Relaxed structures: Pb2SnSSe2

Biaxial strain was applied to Pb2SnSSe2 in the (10-10) plane. Positive strain is tensile. Indices refer to the conventional cell of the ordered crystal (P-3m1). The atoms and the rest of the lattice relaxed, so that the only stress is the imposed one.

Pb2SnSSe2 (P-3m1), relaxed in optB86b-vdW (VASP):
{"group": "P-3m1", "cell": {"a": 4.267, "c": 10.464}, "sites": [["Pb", "2d", "1/3", "2/3", 0.8394], ["S", "1a", 0, 0, 0], ["Se", "2d", "1/3", "2/3", 0.3355], ["Sn", "1b", 0, 0, 0.5]]}

Pb2SnSSe2 (P-3m1), relaxed in BEEF-vdW (VASP):
{"group": "P-3m1", "cell": {"a": 4.352, "c": 10.667}, "sites": [["Pb", "2d", "1/3", "2/3", 0.8393], ["S", "1a", 0, 0, 0], ["Se", "2d", "1/3", "2/3", 0.3352], ["Sn", "1b", 0, 0, 0.5]]}

Pb2SnSSe2 (P-3m1), relaxed in HISS (our DFT code):
{"group": "P-3m1", "cell": {"a": 4.27, "c": 10.459}, "sites": [["Pb", "2d", "1/3", "2/3", 0.8389], ["S", "1a", 0, 0, 0], ["Se", "2d", "1/3", "2/3", 0.3357], ["Sn", "1b", 0, 0, 0.5]]}

Pb2SnSSe2 (P-3m1), relaxed in vdW-DF2 (SIESTA):
{"group": "P-3m1", "cell": {"a": 4.467, "c": 10.939}, "sites": [["Pb", "2d", "1/3", "2/3", 0.8399], ["S", "1a", 0, 0, 0], ["Se", "2d", "1/3", "2/3", 0.3335], ["Sn", "1b", 0, 0, 0.5]]}

Pb2SnSSe2 (P-3m1), -2% biaxial strain in the (10-10) plane, relaxed in r2SCAN (our DFT code):
{"group": "C2/m", "cell": {"a": 7.552, "b": 4.197, "c": 10.293, "beta": 90.91}, "sites": [["Pb", "4i", 0.1655, 0.5, 0.8389], ["S", "2a", 0, 0, 0], ["Se", "4i", 0.1666, 0.5, 0.3362], ["Sn", "2c", 0, 0, 0.5]]}

Pb2SnSSe2 (P-3m1), -2% biaxial strain in the (10-10) plane, relaxed in PBEsol (our DFT code):
{"group": "C2/m", "cell": {"a": 7.464, "b": 4.143, "c": 10.166, "beta": 91.01}, "sites": [["Pb", "4i", 0.1658, 0.5, 0.8392], ["S", "2a", 0, 0, 0], ["Se", "4i", 0.1666, 0.5, 0.3361], ["Sn", "2c", 0, 0, 0.5]]}

Pb2SnSSe2 (P-3m1), -2% biaxial strain in the (10-10) plane, relaxed in optB86b-vdW (VASP):
{"group": "C2/m", "cell": {"a": 7.53, "b": 4.181, "c": 10.255, "beta": 91.0}, "sites": [["Pb", "4i", 0.1659, 0.5, 0.8395], ["S", "2a", 0, 0, 0], ["Se", "4i", 0.1665, 0.5, 0.3355], ["Sn", "2c", 0, 0, 0.5]]}

Pb2SnSSe2 (P-3m1), -2% biaxial strain in the (10-10) plane, relaxed in BEEF-vdW (VASP):
{"group": "C2/m", "cell": {"a": 7.668, "b": 4.265, "c": 10.455, "beta": 90.83}, "sites": [["Pb", "4i", 0.1654, 0.5, 0.8394], ["S", "2a", 0, 0, 0], ["Se", "4i", 0.1666, 0.5, 0.3353], ["Sn", "2c", 0, 0, 0.5]]}

Pb2SnSSe2 (P-3m1), -2% biaxial strain in the (10-10) plane, relaxed in HISS (our DFT code):
{"group": "C2/m", "cell": {"a": 7.525, "b": 4.184, "c": 10.25, "beta": 90.85}, "sites": [["Pb", "4i", 0.1652, 0.5, 0.839], ["S", "2a", 0, 0, 0], ["Se", "4i", 0.1667, 0.5, 0.3358], ["Sn", "2c", 0, 0, 0.5]]}

Pb2SnSSe2 (P-3m1), -2% biaxial strain in the (10-10) plane, relaxed in vdW-DF2 (SIESTA):
{"group": "C2/m", "cell": {"a": 7.869, "b": 4.377, "c": 10.725, "beta": 90.75}, "sites": [["Pb", "4i", 0.1658, 0.5, 0.84], ["S", "2a", 0, 0, 0], ["Se", "4i", 0.1664, 0.5, 0.3336], ["Sn", "2c", 0, 0, 0.5]]}

Pb2SnSSe2 (P-3m1), -1% biaxial strain in the (10-10) plane, relaxed in r2SCAN (our DFT code):
{"group": "C2/m", "cell": {"a": 7.485, "b": 4.24, "c": 10.398, "beta": 90.45}, "sites": [["Pb", "4i", 0.1661, 0.5, 0.8388], ["S", "2a", 0, 0, 0], ["Se", "4i", 0.1666, 0.5, 0.3361], ["Sn", "2c", 0, 0, 0.5]]}

Pb2SnSSe2 (P-3m1), -1% biaxial strain in the (10-10) plane, relaxed in PBEsol (our DFT code):
{"group": "C2/m", "cell": {"a": 7.393, "b": 4.185, "c": 10.269, "beta": 90.5}, "sites": [["Pb", "4i", 0.1662, 0.5, 0.8391], ["S", "2a", 0, 0, 0], ["Se", "4i", 0.1666, 0.5, 0.3361], ["Sn", "2c", 0, 0, 0.5]]}

Pb2SnSSe2 (P-3m1), -1% biaxial strain in the (10-10) plane, relaxed in optB86b-vdW (VASP):
{"group": "C2/m", "cell": {"a": 7.457, "b": 4.224, "c": 10.359, "beta": 90.49}, "sites": [["Pb", "4i", 0.1663, 0.5, 0.8394], ["S", "2a", 0, 0, 0], ["Se", "4i", 0.1666, 0.5, 0.3355], ["Sn", "2c", 0, 0, 0.5]]}

Pb2SnSSe2 (P-3m1), -1% biaxial strain in the (10-10) plane, relaxed in BEEF-vdW (VASP):
{"group": "C2/m", "cell": {"a": 7.602, "b": 4.309, "c": 10.561, "beta": 90.41}, "sites": [["Pb", "4i", 0.166, 0.5, 0.8394], ["S", "2a", 0, 0, 0], ["Se", "4i", 0.1666, 0.5, 0.3353], ["Sn", "2c", 0, 0, 0.5]]}

Pb2SnSSe2 (P-3m1), -1% biaxial strain in the (10-10) plane, relaxed in HISS (our DFT code):
{"group": "C2/m", "cell": {"a": 7.459, "b": 4.227, "c": 10.355, "beta": 90.41}, "sites": [["Pb", "4i", 0.1659, 0.5, 0.839], ["S", "2a", 0, 0, 0], ["Se", "4i", 0.1667, 0.5, 0.3357], ["Sn", "2c", 0, 0, 0.5]]}

Pb2SnSSe2 (P-3m1), -1% biaxial strain in the (10-10) plane, relaxed in vdW-DF2 (SIESTA):
{"group": "C2/m", "cell": {"a": 7.803, "b": 4.422, "c": 10.834, "beta": 90.37}, "sites": [["Pb", "4i", 0.1663, 0.5, 0.8399], ["S", "2a", 0, 0, 0], ["Se", "4i", 0.1665, 0.5, 0.3335], ["Sn", "2c", 0, 0, 0.5]]}

Pb2SnSSe2 (P-3m1), +1% biaxial strain in the (10-10) plane, relaxed in r2SCAN (our DFT code):
{"group": "C2/m", "cell": {"a": 7.352, "b": 4.326, "c": 10.608, "beta": 90.44}, "sites": [["Pb", "4i", 0.1673, 0.5, 0.1613], ["S", "2a", 0, 0, 0], ["Se", "4i", 0.1667, 0.5, 0.6639], ["Sn", "2c", 0, 0, 0.5]]}

Pb2SnSSe2 (P-3m1), +1% biaxial strain in the (10-10) plane, relaxed in PBEsol (our DFT code):
{"group": "C2/m", "cell": {"a": 7.251, "b": 4.269, "c": 10.477, "beta": 90.5}, "sites": [["Pb", "4i", 0.1671, 0.5, 0.161], ["S", "2a", 0, 0, 0], ["Se", "4i", 0.1667, 0.5, 0.6639], ["Sn", "2c", 0, 0, 0.5]]}

Pb2SnSSe2 (P-3m1), +1% biaxial strain in the (10-10) plane, relaxed in optB86b-vdW (VASP):
{"group": "C2/m", "cell": {"a": 7.319, "b": 4.309, "c": 10.568, "beta": 90.5}, "sites": [["Pb", "4i", 0.1671, 0.5, 0.1607], ["S", "2a", 0, 0, 0], ["Se", "4i", 0.1667, 0.5, 0.6645], ["Sn", "2c", 0, 0, 0.5]]}

Pb2SnSSe2 (P-3m1), +1% biaxial strain in the (10-10) plane, relaxed in BEEF-vdW (VASP):
{"group": "C2/m", "cell": {"a": 7.474, "b": 4.396, "c": 10.775, "beta": 90.4}, "sites": [["Pb", "4i", 0.1674, 0.5, 0.1607], ["S", "2a", 0, 0, 0], ["Se", "4i", 0.1667, 0.5, 0.6648], ["Sn", "2c", 0, 0, 0.5]]}

Pb2SnSSe2 (P-3m1), +1% biaxial strain in the (10-10) plane, relaxed in HISS (our DFT code):
{"group": "C2/m", "cell": {"a": 7.332, "b": 4.312, "c": 10.564, "beta": 90.4}, "sites": [["Pb", "4i", 0.1674, 0.5, 0.1611], ["S", "2a", 0, 0, 0], ["Se", "4i", 0.1667, 0.5, 0.6644], ["Sn", "2c", 0, 0, 0.5]]}

Pb2SnSSe2 (P-3m1), +1% biaxial strain in the (10-10) plane, relaxed in vdW-DF2 (SIESTA):
{"group": "C2/m", "cell": {"a": 7.672, "b": 4.511, "c": 11.053, "beta": 90.36}, "sites": [["Pb", "4i", 0.1673, 0.5, 0.1601], ["S", "2a", 0, 0, 0], ["Se", "4i", 0.1667, 0.5, 0.6665], ["Sn", "2c", 0, 0, 0.5]]}

Pb2SnSSe2 (P-3m1), +2% biaxial strain in the (10-10) plane, relaxed in r2SCAN (our DFT code):
{"group": "C2/m", "cell": {"a": 7.287, "b": 4.368, "c": 10.713, "beta": 90.86}, "sites": [["Pb", "4i", 0.1679, 0.5, 0.1614], ["S", "2a", 0, 0, 0], ["Se", "4i", 0.1667, 0.5, 0.664], ["Sn", "2c", 0, 0, 0.5]]}

Pb2SnSSe2 (P-3m1), +2% biaxial strain in the (10-10) plane, relaxed in PBEsol (our DFT code):
{"group": "C2/m", "cell": {"a": 7.181, "b": 4.312, "c": 10.581, "beta": 90.99}, "sites": [["Pb", "4i", 0.1677, 0.5, 0.1611], ["S", "2a", 0, 0, 0], ["Se", "4i", 0.1667, 0.5, 0.664], ["Sn", "2c", 0, 0, 0.5]]}

Pb2SnSSe2 (P-3m1), +2% biaxial strain in the (10-10) plane, relaxed in optB86b-vdW (VASP):
{"group": "C2/m", "cell": {"a": 7.249, "b": 4.352, "c": 10.673, "beta": 90.99}, "sites": [["Pb", "4i", 0.1675, 0.5, 0.1607], ["S", "2a", 0, 0, 0], ["Se", "4i", 0.1667, 0.5, 0.6646], ["Sn", "2c", 0, 0, 0.5]]}

Pb2SnSSe2 (P-3m1), +2% biaxial strain in the (10-10) plane, relaxed in BEEF-vdW (VASP):
{"group": "C2/m", "cell": {"a": 7.412, "b": 4.439, "c": 10.881, "beta": 90.77}, "sites": [["Pb", "4i", 0.1681, 0.5, 0.1608], ["S", "2a", 0, 0, 0], ["Se", "4i", 0.1667, 0.5, 0.6649], ["Sn", "2c", 0, 0, 0.5]]}

Pb2SnSSe2 (P-3m1), +2% biaxial strain in the (10-10) plane, relaxed in HISS (our DFT code):
{"group": "C2/m", "cell": {"a": 7.27, "b": 4.355, "c": 10.669, "beta": 90.78}, "sites": [["Pb", "4i", 0.1683, 0.5, 0.1612], ["S", "2a", 0, 0, 0], ["Se", "4i", 0.1667, 0.5, 0.6645], ["Sn", "2c", 0, 0, 0.5]]}

Pb2SnSSe2 (P-3m1), +2% biaxial strain in the (10-10) plane, relaxed in vdW-DF2 (SIESTA):
{"group": "C2/m", "cell": {"a": 7.61, "b": 4.556, "c": 11.162, "beta": 90.71}, "sites": [["Pb", "4i", 0.1679, 0.5, 0.1602], ["S", "2a", 0, 0, 0], ["Se", "4i", 0.1667, 0.5, 0.6665], ["Sn", "2c", 0, 0, 0.5]]}

Pb2SnSSe2 (P-3m1), +2% biaxial strain in the (10-10) plane, other dimensions held, relaxed in r2SCAN (our DFT code):
{"group": "C2/m", "cell": {"a": 7.418, "b": 4.368, "c": 10.713, "beta": 90.0}, "sites": [["Pb", "4i", 0.1676, 0.5, 0.8387], ["S", "2a", 0, 0, 0], ["Se", "4i", 0.1666, 0.5, 0.3359], ["Sn", "2c", 0, 0, 0.5]]}

Pb2SnSSe2 (P-3m1), +2% biaxial strain in the (10-10) plane, other dimensions held, relaxed in PBEsol (our DFT code):
{"group": "C2/m", "cell": {"a": 7.321, "b": 4.312, "c": 10.58, "beta": 90.0}, "sites": [["Pb", "4i", 0.1674, 0.5, 0.839], ["S", "2a", 0, 0, 0], ["Se", "4i", 0.1666, 0.5, 0.336], ["Sn", "2c", 0, 0, 0.5]]}

Pb2SnSSe2 (P-3m1), +2% biaxial strain in the (10-10) plane, other dimensions held, relaxed in optB86b-vdW (VASP):
{"group": "C2/m", "cell": {"a": 7.39, "b": 4.352, "c": 10.673, "beta": 90.0}, "sites": [["Pb", "4i", 0.1673, 0.5, 0.8394], ["S", "2a", 0, 0, 0], ["Se", "4i", 0.1667, 0.5, 0.3353], ["Sn", "2c", 0, 0, 0.5]]}

Pb2SnSSe2 (P-3m1), +2% biaxial strain in the (10-10) plane, other dimensions held, relaxed in BEEF-vdW (VASP):
{"group": "C2/m", "cell": {"a": 7.538, "b": 4.439, "c": 10.881, "beta": 90.0}, "sites": [["Pb", "4i", 0.1678, 0.5, 0.8392], ["S", "2a", 0, 0, 0], ["Se", "4i", 0.1667, 0.5, 0.335], ["Sn", "2c", 0, 0, 0.5]]}

Pb2SnSSe2 (P-3m1), +2% biaxial strain in the (10-10) plane, other dimensions held, relaxed in HISS (our DFT code):
{"group": "C2/m", "cell": {"a": 7.395, "b": 4.355, "c": 10.669, "beta": 90.0}, "sites": [["Pb", "4i", 0.1679, 0.5, 0.8389], ["S", "2a", 0, 0, 0], ["Se", "4i", 0.1666, 0.5, 0.3354], ["Sn", "2c", 0, 0, 0.5]]}

Pb2SnSSe2 (P-3m1), +2% biaxial strain in the (10-10) plane, other dimensions held, relaxed in vdW-DF2 (SIESTA):
{"group": "C2/m", "cell": {"a": 7.736, "b": 4.556, "c": 11.162, "beta": 90.0}, "sites": [["Pb", "4i", 0.1676, 0.5, 0.8398], ["S", "2a", 0, 0, 0], ["Se", "4i", 0.1668, 0.5, 0.3334], ["Sn", "2c", 0, 0, 0.5]]}
